Hexagonal Zr2VN from first principles

This crystal was derived from Zr2AlN (P63/mmc) by replacing Al by V.

We optimised the atoms and lattice with plane-wave PBEsol in VASP, keeping the symmetry. We then ran r2SCAN (VASP) on the result. For comparison we relaxed it with the machine-learned potential MACE-MPA-0.

Computing times, on virtual CPUs of a shared server
Method | k-points | One run
PBEsol (VASP) | 13×13×3 | 2.5 min on 4 CPUs
r2SCAN (VASP) | 13×13×3 | 39 min on 4 CPUs
MACE-MPA-0 | n/a | under 1 s on 1 CPU
One run is the wall time to compute the 8-atom cell from scratch, at fixed geometry with those k-points, plus any analysis of its bands, orbitals and charges, which differs between methods.

A machine-learned potential finds that this structure, once disturbed, distorts and gains at least 19 meV per atom. The density of states is a broadened average over interpolated bands, and can be 20% or more from the value at the Fermi level itself. The spins were started parallel, and another order may lie lower.

Property | PBEsol | MACE-MPA-0 | r2SCAN
Formation energy (eV/atom) | −0.739 | −0.700 | n/a
Spin moment per atom (μB) | 0.31 | n/a | 0.46
Volume per atom (Å³) | 15.49 | 15.79 | n/a
Density of states at E_F (states/eV per atom) | 1.00 | n/a | 0.58

It has no band gap in PBEsol, and the states at the Fermi level are mainly V d and Zr d.

At 0 K, MACE-MPA-0 finds it unstable against strain.

data_Zr2VN
_symmetry_space_group_name_H-M 'P63/mmc'
_symmetry_Int_Tables_number 194
_cell_length_a 3.157
_cell_length_b 3.157
_cell_length_c 14.361
_cell_angle_alpha 90
_cell_angle_beta 90
_cell_angle_gamma 120
loop_
_atom_site_label
_atom_site_fract_x
_atom_site_fract_y
_atom_site_fract_z
N1 0 0 0
V1 0.6667 0.3333 0.25
Zr1 0.3333 0.6667 0.0928